Relaxed structures: SnGe11

One point defect at a time was put into SnGe11: Sn-on-Ge antisite (site 1 of 5); Ge vacancy (site 3 of 5); Ge vacancy (site 5 of 5). The perfect cell has 36 atoms. Its lattice was held, and the atoms relaxed.

SnGe11 (P31m), relaxed in r2SCAN:
{"group": "P31m", "cell": {"a": 7.016, "c": 6.685}, "sites": [["Ge", "1a", 0, 0, 0.0419], ["Ge", "2b", "1/3", "2/3", 0.0663], ["Ge", "2b", "1/3", "2/3", 0.4373], ["Ge", "3c", 0, 0.6484, 0.5678], ["Ge", "3c", 0, 0.6617, 0.9372], ["Sn", "1a", 0, 0, 0.4359]]}

SnGe11 (P31m), relaxed in PBEsol:
{"group": "P31m", "cell": {"a": 7.016, "c": 6.67}, "sites": [["Ge", "1a", 0, 0, 0.042], ["Ge", "2b", "1/3", "2/3", 0.0662], ["Ge", "2b", "1/3", "2/3", 0.437], ["Ge", "3c", 0, 0.6484, 0.5677], ["Ge", "3c", 0, 0.6617, 0.9373], ["Sn", "1a", 0, 0, 0.4364]]}

A neutral Sn-on-Ge antisite (site 1 of 5) in SnGe11 (P31m), 36-atom cell, relaxed in r2SCAN:
36
Lattice="7.0161 0 6.6852 -3.508 6.0761 6.6852 -3.508 -6.0761 6.6852" pbc="T T T"
Ge -0.005 -0.008 0.26
Sn -0.005 -0.008 2.883
Ge -2.321 -4.021 6.26
Ge 1.184 -2.08 6.265
Ge -2.394 -0.014 6.265
Ge 4.659 -0.005 6.271
Sn 1.184 2.05 6.267
Ge -2.334 4.032 6.271
Ge -0.064 -0.11 7.01
Ge 0.011 -4.058 7.105
Ge -3.52 -2.019 7.105
Ge 3.507 -2.026 7.128
Ge -3.508 2.024 7.128
Ge 3.62 2.02 7.185
Ge -0.06 4.145 7.185
Ge 0.021 -4.048 9.57
Ge -3.516 -2.006 9.57
Ge 3.509 -2.022 9.61
Sn -0.006 -0.011 9.627
Ge -3.506 2.028 9.61
Ge 3.531 2.03 9.644
Ge -0.008 4.073 9.644
Ge -2.269 -3.93 10.351
Ge 1.237 -2.143 10.486
Ge -2.474 -0.001 10.486
Ge 4.561 -0.004 10.49
Ge 1.236 2.141 10.473
Ge -2.284 3.947 10.49
Ge 1.197 -2.056 12.949
Ge -2.379 0.009 12.949
Ge 1.184 2.051 12.949
Ge -0.004 -0.008 13.651
Sn -0.001 -0.002 16.288
Ge 1.248 -2.126 17.179
Ge -2.465 0.018 17.179
Ge 1.234 2.137 17.161

A neutral Sn-on-Ge antisite (site 1 of 5) in SnGe11 (P31m), 36-atom cell, relaxed in PBEsol:
36
Lattice="7.0165 0 6.6696 -3.5082 6.0765 6.6696 -3.5082 -6.0765 6.6696" pbc="T T T"
Ge -0.005 -0.009 0.261
Sn -0.004 -0.007 2.88
Ge -2.322 -4.022 6.25
Ge 1.185 -2.08 6.251
Ge -2.394 -0.014 6.251
Ge 4.656 -0.007 6.257
Sn 1.183 2.05 6.252
Ge -2.334 4.029 6.257
Ge -0.064 -0.11 6.995
Ge 0.011 -4.06 7.087
Ge -3.521 -2.02 7.087
Ge 3.507 -2.028 7.111
Ge -3.51 2.023 7.111
Ge 3.621 2.021 7.17
Ge -0.06 4.146 7.17
Ge 0.023 -4.047 9.546
Ge -3.516 -2.004 9.546
Ge 3.51 -2.022 9.586
Sn -0.005 -0.009 9.608
Ge -3.506 2.029 9.586
Ge 3.532 2.031 9.622
Ge -0.007 4.075 9.622
Ge -2.269 -3.93 10.324
Ge 1.236 2.141 10.446
Ge 1.237 -2.143 10.46
Ge -2.474 0 10.46
Ge 4.562 -0.004 10.464
Ge -2.284 3.949 10.464
Ge 1.194 -2.056 12.918
Ge -2.378 0.006 12.918
Ge 1.184 2.05 12.916
Ge -0.004 -0.008 13.62
Sn -0.001 -0.002 16.253
Ge 1.25 -2.125 17.14
Ge -2.465 0.02 17.14
Ge 1.234 2.137 17.123

A neutral Ge vacancy (site 3 of 5) in SnGe11 (P31m), 36-atom cell, relaxed in r2SCAN:
{"group": "R3m", "cell": {"a": 12.152, "c": 20.056}, "sites": [["Ge", "3a", 0, 0, 0.3161], ["Ge", "3a", 0, 0, 0.6533], ["Ge", "9b", 0.2163, 0.4326, 0.8049], ["Ge", "9b", 0.2171, 0.4343, 0.1427], ["Ge", "9b", 0.2204, 0.1102, 0.0138], ["Ge", "9b", 0.2212, 0.4424, 0.0196], ["Ge", "9b", 0.2213, 0.4426, 0.484], ["Ge", "9b", 0.2217, 0.1109, 0.6923], ["Ge", "18c", 0.0003, 0.3351, 0.9771], ["Ge", "18c", 0.0008, 0.3322, 0.1861], ["Sn", "3a", 0, 0, 0.1842], ["Sn", "3a", 0, 0, 0.5219], ["Sn", "3a", 0, 0, 0.8873]]}

A neutral Ge vacancy (site 3 of 5) in SnGe11 (P31m), 36-atom cell, relaxed in PBEsol:
{"group": "R3m", "cell": {"a": 12.153, "c": 20.009}, "sites": [["Ge", "3a", 0, 0, 0.3159], ["Ge", "3a", 0, 0, 0.6536], ["Ge", "9b", 0.2158, 0.1079, 0.0114], ["Ge", "9b", 0.2168, 0.4336, 0.8034], ["Ge", "9b", 0.2174, 0.4348, 0.1425], ["Ge", "9b", 0.2213, 0.4426, 0.0193], ["Ge", "9b", 0.2214, 0.1107, 0.6931], ["Ge", "9b", 0.2219, 0.1109, 0.819], ["Ge", "18c", 0.0003, 0.3355, 0.9771], ["Ge", "18c", 0.0005, 0.3313, 0.1859], ["Sn", "3a", 0, 0, 0.1839], ["Sn", "3a", 0, 0, 0.5221], ["Sn", "3a", 0, 0, 0.8951]]}

A neutral Ge vacancy (site 5 of 5) in SnGe11 (P31m), 36-atom cell, relaxed in r2SCAN:
{"group": "R3", "cell": {"a": 12.152, "c": 20.056}, "sites": [["Ge", "3a", 0, 0, 0.2007], ["Ge", "3a", 0, 0, 0.5202], ["Ge", "3a", 0, 0, 0.6438], ["Ge", "3a", 0, 0, 0.8542], ["Ge", "3a", 0, 0, 0.9784], ["Ge", "9b", 0.0003, 0.6673, 0.5202], ["Ge", "9b", 0.0028, 0.3358, 0.986], ["Ge", "9b", 0.0032, 0.6672, 0.9778], ["Ge", "9b", 0.2076, 0.1059, 0.3506], ["Ge", "9b", 0.2106, 0.1147, 0.1469], ["Ge", "9b", 0.2157, 0.1168, 0.4745], ["Ge", "9b", 0.2158, 0.117, 0.8104], ["Ge", "9b", 0.2186, 0.1121, 0.0231], ["Ge", "9b", 0.2204, 0.7744, 0.3537], ["Sn", "9b", 0.0002, 0.3337, 0.1873]]}

A neutral Ge vacancy (site 5 of 5) in SnGe11 (P31m), 36-atom cell, relaxed in PBEsol:
{"group": "R3", "cell": {"a": 12.153, "c": 20.009}, "sites": [["Ge", "3a", 0, 0, 0.2115], ["Ge", "3a", 0, 0, 0.5205], ["Ge", "3a", 0, 0, 0.6438], ["Ge", "3a", 0, 0, 0.8543], ["Ge", "3a", 0, 0, 0.9779], ["Ge", "9b", 0.0003, 0.6678, 0.1869], ["Ge", "9b", 0.0055, 0.3371, 0.9862], ["Ge", "9b", 0.0057, 0.6683, 0.9781], ["Ge", "9b", 0.1931, 0.0986, 0.3487], ["Ge", "9b", 0.2051, 0.112, 0.1472], ["Ge", "9b", 0.2151, 0.1165, 0.4732], ["Ge", "9b", 0.2159, 0.7659, 0.4765], ["Ge", "9b", 0.2192, 0.1125, 0.023], ["Ge", "9b", 0.2202, 0.7749, 0.3533], ["Sn", "9b", 0.0001, 0.3322, 0.1871]]}
